Crystal record: Al8P5Bi2As (Pm)

Al8P5Bi2As was derived from Al8P5Sb3 (Amm2; itself made from AlP by substitution) by replacing Sb by As, then rearranging the P and As atoms into a pattern of space group Pm, then replacing 66.7% of the As by Bi in an ordered pattern.

Method
HSE06: hybrid DFT (our DFT code), gave the structure
G0W0@r2SCAN: many-body GW (VASP), at the HSE06 geometry

Computing times, on virtual CPUs of a shared AMD EPYC server
Method | k-points | One run
HSE06 (our DFT code) | 6×3×3 | 2.2 min on 2 CPUs
r2SCAN (our DFT code) | 6×3×3 | 90 s on 1 CPU
HLE17 (VASP) | 6×3×3 | not given
LC-ωPBE (our DFT code) | 3×2×2 | 3 min on 1 CPU
G0W0@r2SCAN (VASP) | 4×2×2 | not given
One run is the wall time to compute the 16-atom cell from scratch, at fixed geometry with those k-points, plus any analysis of its bands, orbitals and charges, which differs between methods.

The G0W0@r2SCAN gap is rough, as its basis and k-mesh aren't fully converged. Spin-orbit coupling is left out of the properties listed below, though the crystal holds Bi. The formation energy's elemental references include orthorhombic P.

Properties
Band gap (eV): HSE06 gives 0.61, G0W0@r2SCAN gives 0.74
Formation energy (eV/atom): HSE06 gives −0.471
Volume per atom (Å³): HSE06 gives 23.17

In HSE06 the gap is indirect. LC-ωPBE typically makes a semiconductor's gap 4.5 eV too wide. The hybrid LC-ωPBE in our DFT code disagrees on the band gap, giving 4.71 eV. PBEsol in our DFT code disagrees on the band gap, giving 0.00 eV.

Stability
At 0 K, PBEsol in our DFT code finds no imaginary vibration at the zone centre. Its HSE06 energy of mixing from Al8P5As3 and Al8P5Bi3 in the Pm structure is +11 meV/atom.

Structure
The crystal is monoclinic (Pm). Its primitive cell in POSCAR format:
Al8P5Bi2As
1.0
4.0322 0.0001 0
-0.0001 4.0465 11.3647
0.0001 -4.0428 11.3633
Al P Bi As
8 5 2 1
Direct
0 0.0172 0.0065
0.5 0.3715 0.8969
0 0.7541 0.7497
0.5 0.1003 0.6654
0 0.4806 0.4955
0.5 0.8965 0.3678
0 0.2443 0.2478
0.5 0.6615 0.0971
0.5 0.0744 0.068
0 0.4435 0.9408
0.5 0.8144 0.8076
0 0.9392 0.441
0 0.168 0.7142
0.5 0.3181 0.3233
0.5 0.561 0.5644
0 0.712 0.1708